Relaxed structures: FeAs2O

A uniaxial stress strained FeAs2O along [100]. Positive strain is tensile. Indices refer to the conventional cell of the ordered crystal (Pmc21). The atoms and the rest of the lattice relaxed, so that the only stress is the imposed one.

FeAs2O (Pmc21), -1.2% uniaxial strain along [100], spin-polarized, relaxed in r2SCAN+D3(BJ):
{"group": "Pmc2_1", "cell": {"a": 3.458, "b": 7.414, "c": 5.908}, "sites": [["As", "2a", 0, 0.1608, 0.4211], ["As", "2b", 0.5, 0.3416, 0.5975], ["Fe", "2a", 0, 0.1734, 0.0019], ["O", "2b", 0.5, 0.2361, 0.8844]]}

FeAs2O (Pmc21), -1.2% uniaxial strain along [100], spin-polarized, relaxed in rVV10:
{"group": "Pmc2_1", "cell": {"a": 3.487, "b": 7.399, "c": 6.002}, "sites": [["As", "2a", 0, 0.1536, 0.4158], ["As", "2b", 0.5, 0.3444, 0.5942], ["Fe", "2a", 0, 0.1792, 0.0051], ["O", "2b", 0.5, 0.24, 0.8898]]}

FeAs2O (Pmc21), -2.4% uniaxial strain along [100], spin-polarized, relaxed in r2SCAN+D3(BJ):
{"group": "Pmc2_1", "cell": {"a": 3.416, "b": 7.439, "c": 5.935}, "sites": [["As", "2a", 0, 0.1578, 0.4213], ["As", "2b", 0.5, 0.3407, 0.5954], ["Fe", "2a", 0, 0.1749, 0.0049], ["O", "2b", 0.5, 0.2392, 0.8833]]}

FeAs2O (Pmc21), -2.4% uniaxial strain along [100], spin-polarized, relaxed in rVV10:
{"group": "Pmc2_1", "cell": {"a": 3.444, "b": 7.43, "c": 6.022}, "sites": [["As", "2a", 0, 0.1509, 0.416], ["As", "2b", 0.5, 0.3436, 0.5923], ["Fe", "2a", 0, 0.1802, 0.0078], ["O", "2b", 0.5, 0.2429, 0.8888]]}

FeAs2O (Pmc21), -3.6% uniaxial strain along [100], spin-polarized, relaxed in r2SCAN+D3(BJ):
{"group": "Pmc2_1", "cell": {"a": 3.374, "b": 7.466, "c": 5.958}, "sites": [["As", "2a", 0, 0.1548, 0.4215], ["As", "2b", 0.5, 0.3398, 0.5934], ["Fe", "2a", 0, 0.1763, 0.0079], ["O", "2b", 0.5, 0.2421, 0.8822]]}

FeAs2O (Pmc21), -3.6% uniaxial strain along [100], spin-polarized, relaxed in rVV10:
{"group": "Pmn2_1", "cell": {"a": 6.804, "b": 7.459, "c": 6.041}, "sites": [["As", "2a", 0, 0.1486, 0.5839], ["As", "2a", 0, 0.8515, 0.0839], ["As", "4b", 0.25, 0.6569, 0.9094], ["Fe", "2a", 0, 0.1807, 0.9895], ["Fe", "2a", 0, 0.8195, 0.4895], ["O", "4b", 0.25, 0.7546, 0.6122]]}

FeAs2O (Pmc21), -3.6% uniaxial strain along [100], other dimensions held, spin-polarized, relaxed in r2SCAN+D3(BJ):
{"group": "Pmc2_1", "cell": {"a": 3.374, "b": 7.388, "c": 5.88}, "sites": [["As", "2a", 0, 0.1582, 0.4218], ["As", "2b", 0.5, 0.3454, 0.5935], ["Fe", "2a", 0, 0.1753, 0.0063], ["O", "2b", 0.5, 0.243, 0.8833]]}

FeAs2O (Pmc21), -3.6% uniaxial strain along [100], other dimensions held, spin-polarized, relaxed in rVV10:
{"group": "Pmn2_1", "cell": {"a": 6.804, "b": 7.369, "c": 5.979}, "sites": [["As", "2a", 0, 0.1516, 0.5838], ["As", "2a", 0, 0.8486, 0.0837], ["As", "4b", 0.2499, 0.6514, 0.9091], ["Fe", "2a", 0, 0.1803, 0.9904], ["Fe", "2a", 0, 0.8201, 0.4904], ["O", "4b", 0.2499, 0.754, 0.6118]]}
